Relaxed structures from a DFT study of P on O's site in SnO2 (P42/mnm)

They can include metastable forms and reference structures, such as a clean host or a free molecule. Learned potentials proposed many of the starting structures, and made any amorphous part.

A periodic cell (O95PSn48, charge +1), relaxed in r2SCAN:
144
Lattice="-9.5187 -9.5187 0 9.5187 -9.5187 0 0 -9.5187 9.6027" pbc="T T T"
O -1.472 -15.722 0
O 3.272 -15.677 0
Sn 0.019 -14.296 0
Sn 4.749 -14.28 0
Sn -4.778 -14.238 0
O -3.267 -12.856 0
O 1.478 -12.852 0
O 3.295 -10.967 0
O 7.887 -11.026 0
O -1.477 -10.942 0
Sn 9.228 -9.633 0.001
Sn 0.009 -9.505 0
Sn 4.753 -9.519 0
Sn -4.583 -9.404 0
P -7.598 -8.846 -0.001
O -3.136 -8.053 0
O 6.239 -8.085 0
O 1.468 -8.049 0
O 3.283 -6.156 0
O -1.447 -6.149 0
Sn 0.013 -4.727 0
O -3.305 -3.358 0
O 1.537 -3.239 0
O -0.956 -18.094 1.626
Sn -2.409 -16.628 1.601
O 0.916 -15.274 1.588
O -3.879 -15.18 1.596
O -0.893 -13.356 1.594
O 3.855 -13.34 1.616
O -5.672 -13.222 1.574
Sn -2.362 -11.916 1.591
Sn 2.382 -11.901 1.593
Sn 7.079 -11.946 1.639
O -3.903 -10.528 1.563
O 0.914 -10.456 1.59
O 5.648 -10.47 1.605
O -0.885 -8.552 1.598
O 3.852 -8.562 1.591
O -5.397 -8.426 1.647
Sn -2.336 -7.094 1.621
Sn 2.382 -7.121 1.59
O -3.849 -5.7 1.612
O 0.936 -5.642 1.598
O -0.888 -3.788 1.607
Sn 2.476 -16.637 1.681
Sn -7.238 -11.901 1.69
O -8.807 -10.638 1.693
O -1.531 -20.46 3.218
Sn -0.022 -19.031 3.227
O -3.304 -17.578 3.195
O 1.501 -17.628 3.25
O -6.233 -15.688 3.182
O -1.472 -15.711 3.191
Sn 0.017 -14.293 3.193
Sn 4.762 -14.274 3.218
Sn -4.774 -14.244 3.198
O 6.23 -12.863 3.239
O -3.29 -12.829 3.188
O 1.478 -12.847 3.184
O -6.274 -10.896 3.189
O -1.484 -10.943 3.176
O 3.287 -10.942 3.186
Sn -4.71 -9.519 3.213
Sn -0.002 -9.512 3.185
Sn 4.759 -9.506 3.194
O -3.214 -8.095 3.216
O 1.47 -8.07 3.172
O -1.46 -6.17 3.22
Sn 0.001 -4.753 3.221
O 3.29 -15.69 3.263
O -8.022 -12.88 3.273
O -0.903 -22.852 4.822
Sn -2.369 -21.413 4.822
Sn 2.383 -21.392 4.835
O 0.887 -19.988 4.826
O -5.647 -18.087 4.797
O -0.903 -18.083 4.813
O 3.87 -18.088 4.806
Sn 2.376 -16.671 4.84
Sn -2.378 -16.645 4.789
Sn 7.141 -16.645 4.814
O -3.851 -15.207 4.783
O 0.906 -15.232 4.795
O 5.667 -15.207 4.819
O -5.66 -13.301 4.795
O -0.903 -13.333 4.78
O 3.859 -13.302 4.808
Sn -2.369 -11.894 4.781
Sn 2.382 -11.873 4.767
O -3.861 -10.473 4.804
O 0.887 -10.469 4.777
O 5.656 -10.474 4.799
O -0.904 -8.565 4.79
Sn 2.376 -7.152 4.763
O 0.907 -5.713 4.807
O -6.229 -15.69 6.339
O 1.496 -12.88 6.33
Sn 0.017 -23.812 6.409
O 1.478 -22.365 6.418
O -1.485 -20.46 6.427
O 3.288 -20.461 6.417
Sn -4.71 -19.038 6.39
Sn -0.002 -19.03 6.418
Sn 4.76 -19.025 6.408
O -3.213 -17.615 6.387
O 1.47 -17.589 6.431
O 6.215 -17.577 6.408
O -1.46 -15.688 6.383
O 3.285 -15.688 6.42
O 8.047 -15.711 6.412
Sn -4.756 -14.274 6.385
Sn 0.001 -14.272 6.382
Sn 4.745 -14.244 6.404
O -3.289 -12.863 6.364
O 6.229 -12.829 6.415
O -1.53 -10.942 6.386
O 3.245 -10.896 6.413
Sn -0.022 -9.512 6.376
O 1.501 -8.109 6.352
Sn -7.042 -16.637 7.922
Sn 2.281 -11.9 7.912
O 0.715 -10.634 7.91
O 0.916 -24.793 8.014
O -0.893 -22.875 8.008
O 3.855 -22.858 7.987
Sn -2.362 -21.435 8.012
Sn 2.382 -21.419 8.009
O -3.905 -20.048 8.039
O 0.914 -19.975 8.012
O 5.649 -19.988 7.997
O -0.885 -18.071 8.005
O 3.852 -18.081 8.012
O 8.563 -18.094 7.977
O -5.394 -17.943 7.956
Sn -2.336 -16.612 7.982
Sn 2.382 -16.64 8.013
Sn 7.11 -16.628 8.001
O -3.848 -15.218 7.99
O 0.936 -15.161 8.005
O 5.64 -15.18 8.006
O -0.888 -13.306 7.995
O 3.846 -13.222 8.028
Sn -2.44 -11.946 7.964
O -6.628 -19.77 9.601

A periodic cell (O95PSn48, charge +3), relaxed in r2SCAN:
144
Lattice="-9.5187 -9.5187 0 9.5187 -9.5187 0 0 -9.5187 9.6027" pbc="T T T"
O -1.441 -15.829 0
Sn 0.017 -14.322 0
Sn -4.794 -14.234 0
O 1.466 -12.878 0
O -3.291 -12.841 0
O -6.196 -10.957 0
O -1.438 -11.006 0
O 3.311 -11.026 0
Sn 4.733 -9.582 0
Sn -4.693 -9.54 0
Sn 0.008 -9.528 0
P -8.342 -9.387 0.001
Sn 8.318 -9.183 0
O 6.441 -8.226 0
O -3.295 -8.064 0
O 1.48 -8.076 0
O -6.292 -6.294 0
O -1.45 -6.21 0
O 3.322 -6.207 0
Sn -4.791 -4.808 0
Sn 0.025 -4.776 0
O -3.355 -3.364 -0.001
O 1.477 -3.288 0
O -1.516 -1.594 0
O -8.401 -10.278 1.377
O 0.899 -15.331 1.588
O -3.884 -15.165 1.584
O -5.665 -13.352 1.619
O -0.916 -13.421 1.597
O 3.805 -13.405 1.599
Sn 7.089 -12.012 1.619
Sn -7.083 -11.935 1.606
Sn -2.355 -11.925 1.603
Sn 2.371 -11.923 1.601
O -3.822 -10.472 1.606
O 0.933 -10.465 1.59
O 5.738 -10.443 1.595
O -5.671 -8.615 1.592
O -0.92 -8.601 1.586
O 3.892 -8.582 1.572
Sn -2.366 -7.138 1.59
Sn 2.398 -7.144 1.59
O -3.875 -5.721 1.601
O 0.958 -5.674 1.601
O -0.922 -3.862 1.588
Sn 2.463 -16.65 1.682
Sn -2.442 -16.496 1.714
O -1.084 -18.014 1.874
O -1.39 -20.536 3.144
O 1.472 -17.63 3.194
O -3.383 -17.501 3.241
O -6.198 -15.739 3.19
Sn -4.765 -14.266 3.235
Sn 0.025 -14.29 3.219
Sn 4.751 -14.281 3.206
O -8.099 -12.757 3.176
O -3.287 -12.836 3.207
O 1.465 -12.843 3.202
O 6.207 -12.837 3.235
O -6.213 -10.971 3.199
O -1.427 -10.995 3.193
O 3.318 -10.985 3.183
Sn -4.733 -9.546 3.209
Sn 0.003 -9.522 3.17
Sn 4.77 -9.521 3.198
O -3.308 -8.072 3.174
O 1.475 -8.088 3.175
O -1.455 -6.206 3.181
Sn 0.016 -4.766 3.193
Sn -0.02 -19.025 3.258
O -1.489 -15.658 3.283
O 3.305 -15.74 3.254
O -0.886 -22.861 4.787
Sn -2.341 -21.419 4.807
Sn 2.382 -21.404 4.806
O -3.792 -19.96 4.783
O 0.928 -19.954 4.806
O -0.932 -18.111 4.84
O 3.828 -18.148 4.795
Sn -2.397 -16.658 4.849
Sn 2.386 -16.688 4.843
O -3.844 -15.196 4.819
O 0.942 -15.222 4.813
O 5.674 -15.197 4.783
O -5.704 -13.347 4.806
O -0.886 -13.342 4.816
O 3.815 -13.347 4.796
Sn -2.34 -11.9 4.796
Sn 2.382 -11.886 4.796
O -3.792 -10.442 4.82
O 0.929 -10.435 4.797
O -0.933 -8.593 4.763
O 3.829 -8.629 4.807
Sn 2.386 -7.17 4.759
Sn -2.397 -7.14 4.753
O 0.942 -5.704 4.789
O -6.213 -15.739 6.347
O 8.03 -15.658 6.319
Sn -0.019 -9.507 6.346
Sn 0.024 -23.809 6.383
O 1.464 -22.362 6.401
O -1.428 -20.513 6.409
O 3.317 -20.504 6.419
Sn -4.733 -19.064 6.394
Sn 0.003 -19.04 6.433
Sn 4.77 -19.04 6.404
O -3.309 -17.591 6.429
O 1.475 -17.607 6.428
O 6.135 -17.501 6.361
O -1.455 -15.725 6.421
O 3.32 -15.739 6.412
Sn -4.767 -14.28 6.396
Sn 0.016 -14.285 6.409
Sn 4.754 -14.266 6.367
O -3.311 -12.837 6.368
O 1.42 -12.757 6.426
O 6.231 -12.836 6.395
O 3.305 -10.97 6.404
O 1.474 -8.111 6.409
O -1.389 -11.018 6.458
O 8.434 -18.015 7.729
Sn -7.054 -16.648 7.919
Sn 7.077 -16.496 7.888
O 0.9 -24.849 8.014
O -0.916 -22.94 8.006
O 3.804 -22.924 8.003
Sn -2.356 -21.443 8
Sn 2.371 -21.441 8.002
O -3.822 -19.99 7.996
O 0.933 -19.983 8.013
O 5.738 -19.962 8.007
O -5.672 -18.133 8.011
O -0.921 -18.119 8.017
O 3.892 -18.101 8.03
Sn -2.366 -16.657 8.012
Sn 2.398 -16.663 8.012
O -3.876 -15.24 8.001
O 0.958 -15.193 8.002
O 5.634 -15.165 8.018
O -0.922 -13.381 8.014
O 3.854 -13.352 7.983
Sn -2.429 -12.011 7.982
Sn 2.436 -11.935 7.998
O 1.116 -10.279 8.227

A periodic cell (O95PSn48, atomic moments summing to 0.6 μB), relaxed in r2SCAN:
144
Lattice="-9.5187 -9.5187 0 9.5187 -9.5187 0 0 -9.5187 9.6027" pbc="T T T"
O -1.429 -15.762 0
O 3.329 -15.639 0
Sn -4.768 -14.265 0
Sn 0.007 -14.273 0
Sn 4.771 -14.262 0
O -3.3 -12.835 0
O 1.465 -12.826 0
O 7.906 -11.08 0
O -1.453 -10.977 0
O 3.306 -10.983 0
O -6.274 -10.9 0
Sn 9.248 -9.699 0.001
Sn -4.726 -9.506 0
Sn -0.001 -9.522 0
Sn 4.757 -9.53 0
P -7.892 -8.395 -0.001
O -3.266 -8.069 0
O 1.456 -8.067 0
O 6.225 -8.084 0
O -1.464 -6.205 0
O 3.302 -6.204 0
Sn -0.009 -4.763 0
O -3.322 -3.336 0
O 1.462 -3.321 0
O -1.015 -18.169 1.637
Sn -2.396 -16.654 1.604
O -3.842 -15.199 1.591
O 0.941 -15.165 1.617
O -0.928 -13.356 1.597
O -5.682 -13.331 1.594
O 3.847 -13.344 1.628
Sn 7.083 -11.957 1.645
Sn -7.163 -11.9 1.605
Sn -2.379 -11.907 1.592
Sn 2.381 -11.902 1.605
O -8.737 -10.592 1.646
O -3.837 -10.468 1.594
O 0.923 -10.451 1.595
O 5.664 -10.469 1.608
O -0.921 -8.592 1.597
O 3.839 -8.592 1.592
O -5.539 -8.514 1.638
Sn -2.376 -7.136 1.608
Sn 2.381 -7.138 1.587
O -3.837 -5.686 1.623
O 0.922 -5.685 1.595
O -0.936 -3.84 1.606
Sn 2.482 -16.542 1.708
O -1.492 -20.496 3.212
Sn 0.001 -19.044 3.209
O -3.322 -17.571 3.206
O -6.219 -15.73 3.183
O -1.449 -15.736 3.192
Sn -4.763 -14.273 3.192
Sn -0.004 -14.27 3.208
Sn 4.775 -14.265 3.227
O -8.038 -12.857 3.214
O -3.298 -12.828 3.193
O 1.458 -12.821 3.208
O 6.212 -12.839 3.246
O -1.455 -10.973 3.185
O 3.298 -10.965 3.204
O -6.24 -10.942 3.186
Sn -4.735 -9.528 3.21
Sn -0.005 -9.524 3.192
Sn 4.756 -9.514 3.2
O -3.269 -8.077 3.218
O 1.451 -8.076 3.166
O -1.451 -6.209 3.205
Sn 0.006 -4.762 3.202
O 1.471 -17.585 3.251
O 3.323 -15.693 3.297
O -0.923 -22.869 4.801
Sn -2.368 -21.409 4.823
O 0.912 -19.974 4.812
O -0.92 -18.116 4.805
O 3.841 -18.111 4.808
Sn -2.37 -16.656 4.795
Sn 2.362 -16.68 4.849
O -3.825 -15.199 4.782
O 0.917 -15.213 4.805
O 5.693 -15.199 4.82
O -0.923 -13.351 4.801
O -5.669 -13.33 4.784
O 3.849 -13.33 4.819
Sn -7.136 -11.891 4.797
Sn -2.368 -11.89 4.779
Sn 2.382 -11.891 4.805
O -3.841 -10.456 4.804
O 0.912 -10.455 4.79
O 5.677 -10.456 4.798
O -0.92 -8.598 4.797
O 3.841 -8.592 4.795
Sn 2.362 -7.162 4.753
Sn -2.37 -7.137 4.808
O 0.917 -5.694 4.797
O -6.196 -15.692 6.305
Sn -0.004 -23.788 6.395
O 1.458 -22.34 6.394
O -1.455 -20.491 6.418
O 3.299 -20.484 6.398
Sn -4.735 -19.047 6.392
Sn -0.005 -19.043 6.411
Sn 4.756 -19.033 6.403
O -3.269 -17.596 6.384
O 1.451 -17.595 6.437
O 6.197 -17.572 6.397
O -1.451 -15.727 6.397
O 3.3 -15.73 6.42
O 8.069 -15.736 6.41
Sn -4.743 -14.265 6.376
Sn 0.006 -14.281 6.401
Sn 4.756 -14.273 6.411
O 1.48 -12.857 6.388
O -3.306 -12.839 6.357
O 6.221 -12.828 6.409
O -1.491 -10.977 6.391
O 3.278 -10.942 6.416
Sn 0.001 -9.524 6.394
O 1.471 -8.066 6.351
Sn -7.037 -16.542 7.895
O 0.941 -24.683 7.985
O -0.928 -22.875 8.006
O 3.847 -22.862 7.975
Sn -2.379 -21.425 8.01
Sn 2.381 -21.42 7.997
O -3.838 -19.987 8.008
O 0.923 -19.97 8.007
O 5.664 -19.987 7.995
O 8.505 -18.168 7.967
O -0.921 -18.111 8.006
O 3.839 -18.11 8.011
O -5.537 -18.031 7.964
Sn -2.376 -16.654 7.994
Sn 2.381 -16.657 8.015
Sn 7.122 -16.654 7.998
O -3.837 -15.205 7.98
O 0.921 -15.204 8.008
O 5.677 -15.199 8.011
O -0.936 -13.359 7.997
O 3.837 -13.331 8.008
Sn -2.436 -11.957 7.958
Sn 2.356 -11.9 7.997
O 0.783 -10.59 7.957

A periodic cell (O95PSn48, charge +2, atomic moments summing to 0.7 μB), relaxed in r2SCAN:
144
Lattice="-9.5187 -9.5187 0 9.5187 -9.5187 0 0 -9.5187 9.6027" pbc="T T T"
Sn 0.013 -14.293 0.003
O 3.306 -10.978 0
O -6.596 -10.34 0.036
Sn 4.758 -9.523 0
Sn -4.564 -9.417 0.017
O 1.468 -8.046 0.002
O -1.447 -6.152 0.002
O 3.291 -6.159 0.003
Sn 0.014 -4.732 0
O 1.519 -3.23 0.009
P -7.582 -9.009 0.155
O -0.923 -18.084 1.597
Sn -2.404 -16.629 1.599
O 0.924 -15.289 1.58
O -3.869 -15.184 1.592
O -0.893 -13.368 1.599
O 3.846 -13.363 1.609
O -5.662 -13.245 1.576
Sn -2.355 -11.922 1.59
Sn 2.381 -11.905 1.59
Sn 7.084 -11.948 1.632
O -3.891 -10.524 1.576
O 0.917 -10.457 1.585
O 5.667 -10.466 1.604
O -0.894 -8.557 1.588
O 3.856 -8.566 1.591
Sn -2.335 -7.092 1.621
Sn 2.388 -7.121 1.591
O -3.856 -5.705 1.611
O 0.946 -5.635 1.602
O -0.881 -3.783 1.604
Sn 2.508 -16.6 1.707
Sn -7.205 -11.934 1.697
O -8.647 -10.485 1.655
O -5.421 -8.446 1.652
O -1.475 -20.47 3.192
Sn -0.012 -19.004 3.228
O -3.297 -17.588 3.19
O 1.509 -17.6 3.239
O -6.226 -15.697 3.186
O -1.465 -15.73 3.193
Sn -4.763 -14.255 3.199
Sn 0.017 -14.305 3.196
Sn 4.78 -14.26 3.222
O 1.477 -12.856 3.179
O -3.289 -12.83 3.186
O 6.237 -12.843 3.238
O 3.298 -10.956 3.18
O -6.246 -10.92 3.193
O -1.476 -10.948 3.174
Sn -4.704 -9.527 3.228
Sn -0.002 -9.511 3.173
Sn 4.759 -9.512 3.192
O -3.221 -8.091 3.212
O 1.467 -8.066 3.174
O -1.461 -6.168 3.217
Sn -0.002 -4.754 3.219
O 3.314 -15.681 3.286
O -8.056 -12.844 3.271
O -0.905 -22.849 4.817
Sn -2.354 -21.395 4.817
Sn 2.389 -21.387 4.838
O 0.909 -19.962 4.817
O -5.666 -18.101 4.798
O -0.915 -18.089 4.817
O 3.867 -18.098 4.811
Sn -2.393 -16.657 4.793
Sn 7.142 -16.643 4.811
O -3.846 -15.209 4.784
O 0.911 -15.241 4.796
O 5.679 -15.195 4.821
O -5.668 -13.313 4.79
O -0.905 -13.346 4.78
O 3.865 -13.297 4.807
Sn -2.363 -11.9 4.776
Sn 2.383 -11.881 4.76
O -3.846 -10.472 4.813
O 0.906 -10.458 4.762
O 5.671 -10.457 4.8
O -0.893 -8.559 4.781
Sn 2.373 -7.154 4.764
O 0.912 -5.709 4.811
Sn 2.39 -16.667 4.854
O -6.21 -15.697 6.331
O 1.484 -12.886 6.317
Sn -0.015 -9.523 6.349
Sn 0.01 -23.803 6.404
O 1.476 -22.364 6.418
O -1.47 -20.46 6.425
O 3.301 -20.472 6.422
Sn -4.739 -19.044 6.392
Sn 0.009 -19.028 6.418
Sn 4.768 -19.029 6.414
O -3.269 -17.598 6.41
O 1.472 -17.583 6.436
O 6.215 -17.572 6.403
O -1.465 -15.704 6.379
O 3.296 -15.686 6.427
O 8.049 -15.705 6.407
Sn -4.751 -14.269 6.38
Sn -0.002 -14.287 6.38
Sn 4.75 -14.234 6.403
O -3.289 -12.864 6.36
O 6.23 -12.811 6.411
O -1.517 -10.953 6.383
O 3.242 -10.914 6.416
O 1.511 -8.105 6.404
O 8.567 -18.068 7.928
Sn -7.039 -16.589 7.915
Sn 2.266 -11.93 7.904
O 0.733 -10.615 7.897
O 0.913 -24.807 8.023
O -0.891 -22.878 8.008
O 3.839 -22.884 7.99
Sn -2.359 -21.429 8.008
Sn 2.383 -21.42 8.011
O -3.902 -20.019 8.036
O 0.92 -19.974 8.012
O 5.667 -19.988 8.001
O -0.893 -18.077 8.003
O 3.858 -18.084 8.014
O -5.539 -18.009 8.007
Sn -2.331 -16.61 7.984
Sn 2.39 -16.639 8.018
Sn 7.1 -16.612 7.991
O -3.858 -15.227 7.992
O 0.942 -15.16 8.005
O 5.643 -15.17 8.003
O -0.887 -13.317 7.991
O 3.843 -13.226 8.032
Sn -2.436 -11.958 7.957
Sn 9.176 -19.117 9.528
O -1.466 -25.247 9.596
O 3.267 -25.237 9.601
Sn -4.771 -23.762 9.601
O -3.272 -22.364 9.598
O 1.479 -22.38 9.601
O 7.918 -20.571 9.598
O -1.479 -20.46 9.6
Sn 0.013 -19.024 9.598
O 6.262 -17.617 9.596
O -3.165 -17.547 9.597
Sn -4.761 -14.281 9.601
O -3.303 -12.875 9.599

A periodic cell (O95PSn48, charge +5), relaxed in r2SCAN:
144
Lattice="-9.5187 -9.5187 0 9.5187 -9.5187 0 0 -9.5187 9.6027" pbc="T T T"
Sn -4.777 -14.262 0.011
O -3.28 -12.839 0.011
O -6.226 -11.019 0.004
O -1.439 -11.006 0.007
O 3.316 -11.021 0.009
Sn -4.693 -9.693 0.035
O 1.447 -8.075 0.003
O 3.299 -6.205 0.004
O -3.264 -3.294 0.014
O 1.387 -3.251 0.006
O 3.281 -15.628 0.099
Sn -0.033 -14.237 0.057
Sn 4.757 -14.091 0.111
Sn -0.037 -0.203 0.071
O -0.796 -18.053 1.535
O -5.747 -8.607 1.522
Sn -2.371 -16.665 1.596
O 0.911 -15.305 1.562
O -3.829 -15.227 1.574
O -5.68 -13.361 1.605
O -0.902 -13.368 1.649
Sn -7.131 -11.939 1.617
Sn -2.358 -11.915 1.611
Sn 2.358 -11.885 1.618
Sn 7.13 -11.889 1.645
O 0.912 -10.45 1.595
O -8.504 -10.377 1.619
O 5.678 -10.445 1.605
O -0.97 -8.597 1.563
O 3.84 -8.586 1.583
Sn -2.423 -7.141 1.596
Sn 2.375 -7.139 1.585
O -3.867 -5.666 1.608
O 0.909 -5.692 1.581
O -0.941 -3.825 1.59
Sn 2.482 -16.574 1.742
O 3.827 -13.316 1.699
O -3.822 -10.458 1.661
O -1.425 -20.451 3.183
Sn 0.013 -18.987 3.233
O -3.305 -17.596 3.196
O 1.488 -17.557 3.231
O -1.453 -15.766 3.209
O -6.205 -15.738 3.187
Sn -4.735 -14.3 3.167
Sn -0.003 -14.315 3.237
O 1.455 -12.868 3.193
O -8.088 -12.827 3.199
O -3.29 -12.842 3.192
O 6.242 -12.819 3.224
O -6.237 -10.958 3.196
O -1.441 -10.965 3.199
O 3.285 -10.963 3.213
Sn -4.793 -9.517 3.226
Sn -0.016 -9.491 3.156
Sn 4.723 -9.503 3.19
O -3.342 -8.062 3.196
O 1.454 -8.059 3.208
O -1.469 -6.24 3.197
Sn -0.008 -4.786 3.168
O 3.344 -15.702 3.3
Sn 4.812 -14.269 3.263
O -5.699 -13.32 4.724
O 8.602 -13.345 4.749
O 5.707 -10.45 4.748
O 0.97 -10.443 4.739
Sn -2.344 -21.402 4.798
Sn 2.353 -21.407 4.791
O 0.923 -19.951 4.803
O -0.948 -18.106 4.833
O 3.843 -18.107 4.832
Sn -2.42 -16.666 4.812
Sn -7.121 -16.633 4.763
O -3.855 -15.19 4.811
O 0.915 -15.216 4.832
O 5.701 -15.218 4.848
O -0.934 -13.35 4.814
O 3.853 -13.344 4.822
Sn -2.38 -11.892 4.764
Sn 2.381 -11.944 4.785
O -3.835 -10.448 4.808
O -0.897 -8.607 4.816
Sn -2.384 -7.163 4.804
O 0.915 -5.719 4.808
O -5.726 -18.126 4.873
Sn 2.387 -16.654 4.878
Sn -0.048 -23.754 6.328
Sn -4.766 -14.109 6.306
Sn 0.006 -9.685 6.293
O 1.489 -22.416 6.415
O -1.43 -20.515 6.406
O 3.314 -20.536 6.399
Sn -4.706 -19.2 6.364
Sn 0.015 -19.052 6.408
Sn 4.76 -19.055 6.418
O 1.451 -17.592 6.438
O 6.305 -17.649 6.449
O -1.522 -15.718 6.416
O 3.306 -15.719 6.442
O 8.073 -15.741 6.409
O -6.217 -15.642 6.351
Sn -0.022 -14.281 6.414
Sn 4.752 -14.255 6.412
O -3.268 -12.818 6.391
O 1.396 -12.781 6.404
O 6.25 -12.832 6.396
O -1.5 -10.954 6.427
O 3.272 -11.005 6.402
O -3.438 -17.546 6.463
O 1.32 -7.987 6.541
O 0.785 -24.981 7.952
O -0.857 -22.911 8.001
O 3.851 -22.892 8.009
Sn -2.336 -21.464 8.005
Sn 2.375 -21.413 8.003
O -3.79 -20.026 7.998
O 0.919 -19.994 8.006
O 5.669 -20.004 8.008
O -5.75 -18.384 8.011
O -0.935 -18.16 8.005
O 3.854 -18.111 8.011
P -8.57 -17.015 8.016
Sn -2.309 -16.705 8.005
Sn 2.379 -16.655 8.026
Sn 7.056 -16.561 8.004
Sn -5.684 -16.482 8.034
O -4.019 -15.316 8.02
O 0.893 -15.206 8.009
O 5.656 -15.161 8.012
O -0.954 -13.348 8.006
O 3.831 -13.345 8.011
Sn -2.405 -11.918 7.998
Sn 2.371 -11.943 8.005
O 0.91 -10.393 8.009
O 8.982 -17.792 8.071
O -3.451 -17.541 9.55
O -1.453 -25.227 9.593
O 1.503 -22.431 9.594
O 7.987 -20.481 9.589
Sn 0.009 -19.057 9.6
Sn 4.759 -19.05 9.6
O 6.323 -17.653 9.569
O -1.527 -15.716 9.595
Sn -0.023 -14.282 9.599

A periodic cell (O95PSn48, charge +3), relaxed in r2SCAN:
144
Lattice="-9.5187 -9.5187 0 9.5187 -9.5187 0 0 -9.5187 9.6027" pbc="T T T"
P 0.144 -17.862 0.001
O -1.439 -15.705 0
Sn -4.707 -14.312 0
Sn 4.717 -14.308 0
Sn -0.014 -14.21 0
O -3.314 -12.809 0
O 1.464 -12.814 0
O -6.302 -10.958 -0.001
O -1.482 -10.955 0
O 3.315 -10.966 0
O 7.929 -11.032 0
Sn -4.795 -9.5 0
Sn -0.003 -9.509 0
Sn 4.749 -9.492 0
O -3.352 -8.05 0
O 1.45 -8.038 0
O 6.241 -8.044 0
O -6.288 -6.291 0
O -1.502 -6.205 0
O 3.318 -6.194 -0.001
Sn -0.058 -4.785 0
O -3.356 -3.357 -0.001
O 1.303 -3.08 0
Sn 0.34 -1.211 0
O -0.749 -17.918 1.379
Sn -2.408 -16.599 1.604
O -3.829 -15.185 1.62
O 0.908 -15.191 1.591
O -5.638 -13.4 1.584
O 3.805 -13.393 1.601
O -0.944 -13.336 1.607
Sn -2.399 -11.872 1.603
Sn 2.387 -11.883 1.59
Sn 7.032 -11.948 1.619
O -3.895 -10.433 1.597
O 0.924 -10.438 1.585
O 5.661 -10.442 1.588
O -5.804 -8.618 1.589
O -0.939 -8.583 1.589
O 3.854 -8.558 1.601
Sn -2.397 -7.146 1.601
Sn 2.383 -7.119 1.59
O -3.881 -5.714 1.599
O 0.943 -5.626 1.572
O -0.915 -3.777 1.594
Sn 2.393 -16.574 1.683
Sn -6.97 -11.958 1.713
O -8.489 -10.601 1.872
O -1.493 -20.425 3.143
O -3.227 -17.62 3.175
O 1.414 -17.564 3.195
O -6.215 -15.714 3.189
O -1.447 -15.728 3.199
Sn -4.74 -14.281 3.235
Sn 4.763 -14.286 3.206
Sn -0.02 -14.249 3.209
O -7.974 -12.901 3.241
O -3.309 -12.805 3.207
O 1.454 -12.827 3.173
O 6.208 -12.831 3.235
O 3.318 -10.971 3.182
O -1.47 -10.943 3.193
Sn -4.764 -9.493 3.22
Sn 0.005 -9.514 3.17
Sn 4.76 -9.502 3.193
O -3.316 -8.054 3.202
O 1.438 -8.044 3.174
O -1.46 -6.198 3.183
Sn 0.005 -4.746 3.198
Sn 0.017 -19.056 3.256
O 3.303 -15.731 3.254
O -6.132 -11.006 3.283
O -0.914 -22.827 4.783
Sn -2.374 -21.377 4.806
Sn 2.385 -21.433 4.849
O 0.931 -19.97 4.839
O -3.817 -19.923 4.786
O -0.909 -18.106 4.806
O 3.822 -18.093 4.814
Sn -2.36 -16.654 4.806
Sn 2.355 -16.65 4.843
O -3.823 -15.222 4.806
O 0.895 -15.207 4.795
O 5.696 -15.223 4.796
O -5.671 -13.36 4.819
O 3.848 -13.361 4.784
O -0.914 -13.307 4.82
Sn -2.374 -11.857 4.796
Sn 2.385 -11.915 4.753
O 0.932 -10.451 4.763
O -3.817 -10.404 4.816
O -0.906 -8.586 4.797
O 3.824 -8.573 4.788
Sn -2.359 -7.136 4.796
Sn 2.356 -7.131 4.758
O 0.896 -5.689 4.807
O -6.215 -15.729 6.346
O 3.386 -11.005 6.319
Sn 0.02 -9.537 6.346
Sn -0.019 -23.768 6.394
O 1.455 -22.346 6.429
O -1.471 -20.462 6.409
O 3.318 -20.49 6.421
Sn -4.764 -19.012 6.382
Sn 0.004 -19.033 6.432
Sn 4.76 -19.02 6.409
O -3.317 -17.572 6.4
O 1.437 -17.562 6.428
O 6.291 -17.619 6.427
O -1.461 -15.716 6.419
O 3.303 -15.714 6.412
O 8.073 -15.729 6.404
Sn -4.755 -14.285 6.396
Sn 0.005 -14.265 6.404
Sn 4.779 -14.283 6.367
O 1.544 -12.901 6.362
O -3.31 -12.83 6.367
O 6.209 -12.806 6.395
O 1.418 -8.047 6.407
O -1.493 -10.904 6.459
O 1.03 -10.601 7.73
Sn -7.122 -16.572 7.918
Sn 2.549 -11.959 7.889
O 0.908 -24.711 8.011
O -0.944 -22.856 7.996
O 3.805 -22.912 8.001
Sn -2.399 -21.391 7.999
Sn 2.388 -21.402 8.012
O -3.896 -19.952 8.005
O 0.924 -19.957 8.017
O 5.661 -19.961 8.014
O -5.804 -18.136 8.014
O -0.939 -18.102 8.012
O 3.853 -18.077 8.001
Sn -2.397 -16.665 8.002
Sn 2.382 -16.638 8.012
Sn 7.111 -16.6 7.998
O -3.882 -15.233 8.003
O 5.69 -15.185 7.983
O 0.942 -15.146 8.03
O 3.881 -13.401 8.018
O -0.915 -13.295 8.008
Sn -2.486 -11.947 7.983
O 8.77 -17.917 8.227
